Trigonal CuSbS2 from first principles

The starting structure is that of MnSe (F-43m), with Mn replaced by equal parts of Cu and Sb and Se replaced by S in one ordered arrangement.

Structure relaxed by PBE in the program VASP. Also run on that structure: LAK (VASP). Relaxed separately: the machine-learned potential MACE-MPA-0.

Computing times, on virtual CPUs of a shared server
Method | k-points | One run
PBE (VASP) | 8×8×8 | 2.1 min on 1 CPU
LAK (VASP) | 8×8×8 | 9.4 min on 1 CPU
MACE-MPA-0 | n/a | under 1 s on 1 CPU
One run is the wall time to compute the 4-atom cell from scratch, at fixed geometry with those k-points, plus any analysis of its bands, orbitals and charges, which differs between methods.

A machine-learned potential finds that this structure, once disturbed, distorts and gains at least 156 meV per atom. The formation energy's elemental references include the S8 molecule. In PBE, the valence edge lies off the points of symmetry and was only roughly located, which at times puts the hole mass 10% or more off.

The crystal is trigonal (R3m). Its primitive cell in JSON:
{"lattice_angstrom": [[-4.4596, 0.0, 0.0], [2.2298, -3.8622, 0.0], [2.2298, 1.2874, 5.631]], "species": ["S", "S", "Cu", "Sb"], "fractional": [[0.7304, 0.8652, 0.5956], [0.7392, 0.3696, 0.1088], [0.0114, 0.5057, 0.5172], [0.019, 0.0095, 0.0285]]}

Property | PBE | MACE-MPA-0 | LAK
Band gap (eV) | 0.88 | n/a | 0.98
Formation energy (eV/atom) | −0.030 | −0.033 | n/a
Volume per atom (Å³) | 24.25 | 24.20 | n/a
Harmonic-mean electron mass (m_e) | n/a | n/a | 0.795
Harmonic-mean hole mass (m_e) | 0.33 | n/a | 0.33

In PBE the gap is indirect; the valence edge is mainly S p and Sb s; the conduction edge is mainly Sb p and S p.

A sample of this composition has been made, with a cell that fits Pnma (Esperto et al., 2022).

At 0 K, MACE-MPA-0 finds it unstable against strain.